Relaxed structures: RuNiCu

One point defect at a time was put into RuNiCu: Ni vacancy; Ni-on-Cu antisite. The perfect cell has 27 atoms. Its lattice was held, and the atoms relaxed.

RuNiCu (P3m1), relaxed in r2SCAN:
{"group": "P3m1", "cell": {"a": 2.587, "c": 6.225}, "sites": [["Cu", "1a", 0, 0, 0.0098], ["Ni", "1b", "1/3", "2/3", 0.3334], ["Ru", "1c", "2/3", "1/3", 0.6568]]}

RuNiCu (P3m1), relaxed in r2SCAN+rVV10:
{"group": "P3m1", "cell": {"a": 2.579, "c": 6.201}, "sites": [["Cu", "1a", 0, 0, 0.0098], ["Ni", "1b", "1/3", "2/3", 0.333], ["Ru", "1c", "2/3", "1/3", 0.6571]]}

A neutral Ni vacancy in RuNiCu (P3m1), 27-atom cell, relaxed in r2SCAN:
{"group": "R3m", "cell": {"a": 7.762, "c": 18.675}, "sites": [["Cu", "9b", 0.1086, 0.5543, 0.22], ["Cu", "9b", 0.1096, 0.5548, 0.5516], ["Cu", "9b", 0.1101, 0.2203, 0.2176], ["Ni", "3a", 0, 0, 0.4453], ["Ni", "3a", 0, 0, 0.7773], ["Ni", "18c", 0.0006, 0.3355, 0.7775], ["Ru", "9b", 0.2168, 0.1084, 0.0042], ["Ru", "9b", 0.2219, 0.4437, 0.0028], ["Ru", "9b", 0.2221, 0.4442, 0.3374]]}

A neutral Ni vacancy in RuNiCu (P3m1), 27-atom cell, relaxed in PBEsol:
{"group": "R3m", "cell": {"a": 7.729, "c": 18.615}, "sites": [["Cu", "9b", 0.1087, 0.5543, 0.2202], ["Cu", "9b", 0.1098, 0.5549, 0.552], ["Cu", "9b", 0.1101, 0.2202, 0.2178], ["Ni", "3a", 0, 0, 0.4452], ["Ni", "3a", 0, 0, 0.7774], ["Ni", "18c", 0.0007, 0.3354, 0.7776], ["Ru", "9b", 0.2172, 0.1086, 0.004], ["Ru", "9b", 0.2219, 0.4438, 0.0026], ["Ru", "9b", 0.2221, 0.4441, 0.337]]}

A neutral Ni vacancy in RuNiCu (P3m1), 27-atom cell, relaxed in r2SCAN+rVV10:
{"group": "R3m", "cell": {"a": 7.738, "c": 18.603}, "sites": [["Cu", "9b", 0.1085, 0.5543, 0.22], ["Cu", "9b", 0.1098, 0.5549, 0.5517], ["Cu", "9b", 0.1099, 0.2199, 0.2174], ["Ni", "3a", 0, 0, 0.4454], ["Ni", "3a", 0, 0, 0.7774], ["Ni", "18c", 0.0007, 0.3355, 0.7777], ["Ru", "9b", 0.2169, 0.1084, 0.0043], ["Ru", "9b", 0.2219, 0.4438, 0.0027], ["Ru", "9b", 0.2221, 0.4441, 0.3372]]}

A neutral Ni-on-Cu antisite in RuNiCu (P3m1), 27-atom cell, relaxed in r2SCAN:
{"group": "R3m", "cell": {"a": 7.762, "c": 18.675}, "sites": [["Cu", "3a", 0, 0, 0.3302], ["Cu", "3a", 0, 0, 0.6635], ["Cu", "18c", 0, 0.3336, 0.6633], ["Ni", "3a", 0, 0, 0.9994], ["Ni", "9b", 0.2194, 0.1097, 0.8898], ["Ni", "9b", 0.2212, 0.1106, 0.2216], ["Ni", "9b", 0.2218, 0.4436, 0.2223], ["Ru", "9b", 0.1107, 0.2214, 0.1119], ["Ru", "9b", 0.1108, 0.5554, 0.1152], ["Ru", "9b", 0.1109, 0.2218, 0.7816]]}

A neutral Ni-on-Cu antisite in RuNiCu (P3m1), 27-atom cell, relaxed in PBEsol:
{"group": "R3m", "cell": {"a": 7.729, "c": 18.615}, "sites": [["Cu", "3a", 0, 0, 0.3304], ["Cu", "3a", 0, 0, 0.6638], ["Cu", "18c", 0.0001, 0.3337, 0.6635], ["Ni", "3a", 0, 0, 0.9994], ["Ni", "9b", 0.2196, 0.1098, 0.8898], ["Ni", "9b", 0.2213, 0.1106, 0.2217], ["Ni", "9b", 0.2219, 0.4437, 0.2224], ["Ru", "9b", 0.1108, 0.2215, 0.1118], ["Ru", "9b", 0.1109, 0.5555, 0.1148], ["Ru", "9b", 0.1109, 0.2219, 0.7812]]}

A neutral Ni-on-Cu antisite in RuNiCu (P3m1), 27-atom cell, relaxed in r2SCAN+rVV10:
{"group": "R3m", "cell": {"a": 7.738, "c": 18.603}, "sites": [["Cu", "3a", 0, 0, 0.3302], ["Cu", "3a", 0, 0, 0.6635], ["Cu", "18c", 0, 0.3336, 0.6633], ["Ni", "3a", 0, 0, 0.9993], ["Ni", "9b", 0.2195, 0.1098, 0.8899], ["Ni", "9b", 0.2212, 0.1106, 0.2217], ["Ni", "9b", 0.2219, 0.4437, 0.2224], ["Ru", "9b", 0.1107, 0.2214, 0.1119], ["Ru", "9b", 0.1108, 0.5554, 0.1151], ["Ru", "9b", 0.1109, 0.2219, 0.7814]]}
